Relaxed structures: W2TiVO8

One point defect at a time was put into W2TiVO8: O vacancy (site 2 of 4); W vacancy (site 1 of 2); O interstitial. The perfect cell has 36 atoms. Its lattice was held, and the atoms relaxed.

W2TiVO8 (Imm2), relaxed in r2SCAN:
{"group": "Imm2", "cell": {"a": 6.717, "b": 6.732, "c": 5.647}, "sites": [["O", "4c", 0.2093, 0, 0.741], ["O", "4c", 0.2136, 0, 0.257], ["O", "4d", 0, 0.2843, 0.9969], ["O", "4d", 0, 0.2959, 0.4953], ["Ti", "2a", 0, 0, 0.0148], ["V", "2b", 0, 0.5, 0.7811], ["W", "2a", 0, 0, 0.4935], ["W", "2b", 0, 0.5, 0.2301]]}

A neutral O vacancy (site 2 of 4) in W2TiVO8 (Imm2), 36-atom cell, spin-polarized, relaxed in r2SCAN:
35
Lattice="-6.7171 0 0 0 -6.7325 0 3.3586 3.3662 8.4708" pbc="T T T"
O 0 -5.277 0.02
O -3.359 -2.327 0.023
O 0 -1.499 0.025
W -3.359 -6.012 0.113
V 0 -0.024 1.219
W -3.359 -3.756 1.265
O -4.704 0.07 1.337
O -2.013 0.07 1.337
O -5.364 -3.445 1.495
O -1.353 -3.445 1.495
O 0 -5.402 2.798
W 0 -3.213 2.807
O 0 -1.337 2.783
Ti -3.359 -0.223 2.806
O -3.359 -4.773 2.934
O -3.359 -2.041 2.879
V -3.359 -3.402 4.235
O -1.272 -3.361 4.227
O 1.272 -3.361 4.227
O -4.79 -0.009 4.197
O -1.927 -0.009 4.197
W 0 0.227 4.284
O 0 -1.301 5.475
W -3.359 -0.052 5.641
O 0 1.41 5.645
O -3.359 -1.982 5.673
O -3.359 1.936 5.727
Ti 0 -3.153 5.781
O -1.931 -0.08 6.978
O 1.931 -0.08 6.978
O -1.398 -3.252 7.148
O 1.398 -3.252 7.148
V 0 -0.164 7.143
W -3.359 -3.393 7.209
Ti -3.359 -0.041 8.267

A neutral W vacancy (site 1 of 2) in W2TiVO8 (Imm2), 36-atom cell, spin-polarized, relaxed in r2SCAN:
35
Lattice="-6.7171 0 0 0 -6.7325 0 3.3586 3.3662 8.4708" pbc="T T T"
O 0 -5.291 0.03
O -3.359 -4.612 0.036
O -3.359 -2.121 0.036
O 0 -1.441 0.03
V 0 0 1.274
W -3.359 -3.366 1.351
O -5.384 -3.366 1.482
O -1.333 -3.366 1.482
O -4.9 0 1.486
O -1.817 0 1.486
Ti -3.359 0 2.444
O -3.359 -4.747 2.778
O -3.359 -1.985 2.778
O 0 -5.35 2.872
W 0 -3.366 2.932
O 0 -1.382 2.872
O -1.33 -3.366 4.214
O 1.33 -3.366 4.214
O -4.745 0 4.25
O -1.972 0 4.25
V -3.359 -3.366 4.252
W 0 0 4.259
O 0 -1.411 5.588
W -3.359 0 5.612
O 0 1.411 5.588
O -3.359 -1.943 5.685
O -3.359 1.943 5.685
Ti 0 -3.366 5.944
O -1.501 -3.366 6.98
O 1.501 -3.366 6.98
O -1.998 0 7.034
V 0 0 7
O 1.998 0 7.034
W -3.359 -3.366 7.209
Ti -3.359 0 8.371

A neutral W vacancy (site 1 of 2) in W2TiVO8 (Imm2), 36-atom cell, spin-polarized, relaxed in PBEsol (doubtful):
35
Lattice="-6.7163 0 0 0 -6.7222 0 3.3582 3.3611 8.4138" pbc="T T T"
O 0 -5.284 0.042
O -3.358 -4.601 0.004
O -3.358 -2.121 0.004
O 0 -1.439 0.042
V 0 0 1.291
O -5.358 -3.361 1.449
W -3.358 -3.361 1.365
O -1.358 -3.361 1.449
O -4.895 0 1.501
O -1.821 0 1.501
Ti -3.358 0 2.469
O -3.358 -4.729 2.79
O -3.358 -1.993 2.79
O 0 -5.333 2.857
W 0 -3.361 2.883
O 0 -1.389 2.857
V -3.358 -3.361 4.227
O -1.36 -3.361 4.173
O 1.36 -3.361 4.173
O -4.741 0 4.216
O -1.975 0 4.216
W 0 0 4.236
O -3.358 -1.96 5.609
O 0 -1.405 5.567
W -3.358 0 5.603
O 0 1.405 5.567
O -3.358 1.96 5.609
Ti 0 -3.361 5.888
O -1.499 -3.361 6.928
O 1.499 -3.361 6.928
O -1.96 0 6.946
O 1.96 0 6.946
V 0 0 6.99
W -3.358 -3.361 7.155
Ti -3.358 0 8.336

A neutral O interstitial in W2TiVO8 (Imm2), 36-atom cell, spin-polarized, relaxed in r2SCAN:
37
Lattice="-6.7171 0 0 0 -6.7325 0 3.3586 3.3662 8.4708" pbc="T T T"
O -3.261 -4.761 0.03
W -3.331 -6.692 0.075
O -3.333 -1.972 0.071
O -5.344 -3.822 1.153
O -1.906 0.105 1.349
O -1.243 -3.471 1.431
O -4.765 0.027 1.362
V 0.01 -0.014 1.357
W -3.353 -3.323 1.552
O -4.679 -2.395 2.696
Ti -3.337 -0.115 2.688
O -3.335 -4.812 2.772
W 0.249 -3.329 2.774
O -2.604 -1.907 2.769
O 0.064 -5.379 2.855
O -0.091 -1.357 2.866
V -3.328 -3.284 4.005
O -1.214 -3.442 4.17
O -4.747 -0.014 4.224
W -0.002 0.014 4.245
O -1.946 0.063 4.261
O 1.31 -3.616 4.385
Ti -0.081 -3.399 5.646
O -3.362 -1.982 5.625
O 0.018 -1.401 5.583
W -3.348 -0.008 5.616
O -0.04 1.324 5.634
O -3.316 2.026 5.585
O 1.373 -3.466 7.049
W -3.389 -3.4 7.02
O -1.982 -0.005 6.986
V 0 -0.03 7.048
O 1.983 0.023 6.975
O -1.402 -3.407 7.094
O 3.277 -2.045 8.292
Ti -3.367 -0.014 8.372
O -3.349 1.957 8.379
